Crystal record: Sn2Ge2S7Se (P3m1)

This crystal was modelled from Sn4S7Se (P3m1; itself made from SnS2 by substitution) by replacing 50% of the Sn by Ge in an ordered pattern.

How was it computed?
GPAW relaxed the cell in PBE+D3(BJ), with GPAW's PBE PAW data sets, plane waves to 550 eV, Gaussian smearing of 0.02 eV, D3(BJ) dispersion. That geometry also served for the hybrid HSE06 (VASP).

Computing times, on virtual CPUs of a shared server
Method | k-points | One run
PBE+D3(BJ) (GPAW) | 8×8×1 | 1.9 min on 2 CPUs
r2SCAN+D3(BJ) (GPAW) | 8×8×1 | 3.6 min on 2 CPUs
HSE06 (VASP) | 5×5×1 | not given
One run is the wall time to compute the 12-atom cell from scratch, at fixed geometry with those k-points, plus any analysis of its bands, orbitals and charges, which differs between methods.

The HSE06 k-mesh misses a band edge, which was reached by a step of 0.17 eV along the PBE+D3(BJ) bands. The formation energy's elemental references include the S8 molecule.

Where are the atoms?
data_Sn2Ge2S7Se
_symmetry_space_group_name_H-M 'P3m1'
_symmetry_Int_Tables_number 156
_cell_length_a 3.56
_cell_length_b 3.56
_cell_length_c 23.183
_cell_angle_alpha 90
_cell_angle_beta 90
_cell_angle_gamma 120
loop_
_atom_site_label
_atom_site_fract_x
_atom_site_fract_y
_atom_site_fract_z
S1 0.3333 0.6667 0.0568
S2 0.6667 0.3333 0.1797
S3 0.6667 0.3333 0.4446
S4 0.3333 0.6667 0.5617
S5 0.6667 0.3333 0.6856
S6 0.3333 0.6667 0.8162
S7 0.6667 0.3333 0.9398
Se1 0.3333 0.6667 0.3181
Ge1 0 0 0.9982
Sn1 0 0 0.2452
Ge2 0 0 0.5033
Sn2 0 0 0.7509

What is known of its stability?
At 0 K, the machine-learned potential PET-OMAD-S+D3(BJ) finds no imaginary vibration in a supercell of 48 atoms. Its PBE+D3(BJ) energy of mixing from Sn4S7Se and Ge4S7Se in the P3m1 structure is +33 meV/atom.

What does the calculation predict?
Property | PBE+D3(BJ) | HSE06
Band gap (eV) | 0.00 | 0.38
Formation energy (eV/atom) | −0.401 | n/a
Volume per atom (Å³) | 21.20 | n/a

It has no band gap in PBE+D3(BJ). mBJ in the program VASP has no result, as it failed a test of convergence.